Tb2CoS4 (Fd-3m)

The starting structure is that of Y2ZnS4 (Fd-3m), with Y replaced by Tb, and Zn replaced by Co.

Method
VASP relaxed the atoms and the lattice in PBE, with PBE PAW potentials (S, Co, Tb_3), a 520 eV cutoff, Gaussian smearing of 0.05 eV and 3×3×3 k-points along the computed cell's own vectors. The spins are collinear and spin–orbit coupling is left out, so no moment has an orbital part. An atom's moment is the part within a sphere round it, so the atoms' moments needn't add up to the cell's. In a test, such moments on V to Ni lay typically 0.2 to 0.4 μB from measured ordered moments. In a test, a search of spin orders like the one below ended with antiparallel spins for three in four known antiferromagnets, and with parallel ones for seven in eight ferromagnets.

Computing times, on virtual CPUs of a shared Intel Xeon server
Method | k-points | Work | Runs | Total CPU time
PBE (VASP) | 3×3×3 | 1 cell of 28 atoms, relaxed | 7 | 2.6 h
A total includes any relaxation, mostly from another method's geometry, and further runs for band edges, spin states, other properties or references, whose cells and meshes can differ.

The 4f electrons of Tb are frozen in the core, as in Tb³⁺, so no computed moment includes theirs. By Hund's rules the free ion has 9 μB, from spin and orbit together, and a crystal's field can lower that. The PBE formation energy is against the pure elements, each relaxed by the same method. It includes the fitted corrections of Wang et al. (2021) that the Materials Project uses: −0.503 eV for each S. In a test on known compounds, such values lay typically 0.05 eV per atom from measured enthalpies, and over 0.18 in one case of ten. It doesn't show whether the crystal is stable against other compounds.

Structure
The crystal is cubic (Fd-3m). Its 28-atom cell in extended XYZ format, in Å:
28
Lattice="0 5.4811 5.4811 5.4811 -5.4811 0 5.4811 10.9621 -5.4811" pbc="T T T"
S 4.1 6.862 1.381
S 6.862 4.1 1.381
S 1.381 6.862 4.1
S 4.1 4.1 -1.381
S 4.122 1.359 1.359
S 1.359 4.122 1.359
S 6.84 1.359 -1.359
S 4.122 4.122 4.122
S 9.581 6.862 -4.1
S 6.862 9.581 -4.1
S 6.862 6.862 -1.381
S 9.581 9.581 -1.381
S 4.122 12.322 1.359
S 6.84 9.603 1.359
S 6.84 12.322 -1.359
S 4.122 9.603 -1.359
Co 2.741 8.222 2.741
Co 5.481 0 0
Co 8.222 8.222 -2.741
Co 5.481 10.962 0
Tb 1.37 4.111 4.111
Tb 4.111 1.37 4.111
Tb 4.111 4.111 1.37
Tb 1.37 1.37 1.37
Tb 6.851 4.111 -1.37
Tb 4.111 6.851 -1.37
Tb 9.592 4.111 -4.111
Tb 6.851 6.851 1.37

Spin moments in μB, without the 4f electrons of Tb, in the same order of atoms:
PBE: 0.05 0.05 0.04 0.05 0.05 0.05 0.04 0.05 −0.05 −0.05 −0.04 −0.05 −0.05 −0.05 −0.04 −0.05 2.31 2.31 −2.31 −2.31 0.00 0.00 0.07 0.00 0.00 0.00 −0.07 0.00

Results
Property | Method and value
Net spin moment of the 28-atom cell, without the 4f electrons of Tb | PBE gives 0.00 μB
Formation energy | PBE gives −1.710 eV/atom
Volume | PBE gives 23.52 Å³ per atom

In PBE the state given has antiparallel spins that cancel, and a gap at the computed k-points. Its spins started with sizes of 4 μB on Co. The cell was doubled to hold this order. The crystal was first relaxed from a start with parallel spins, and two other patterns of signs were then tried at that geometry. The lower lay 26 meV per atom of Co below the first state, so it was relaxed in its turn and is the one given. The first had parallel spins, with a net moment of 12.00 μB for this cell. An order that wasn't tried may lie lower. The relaxation kept the symmetry of the atoms and their starting spins. Any distortions of under 0.02 Å were then averaged out.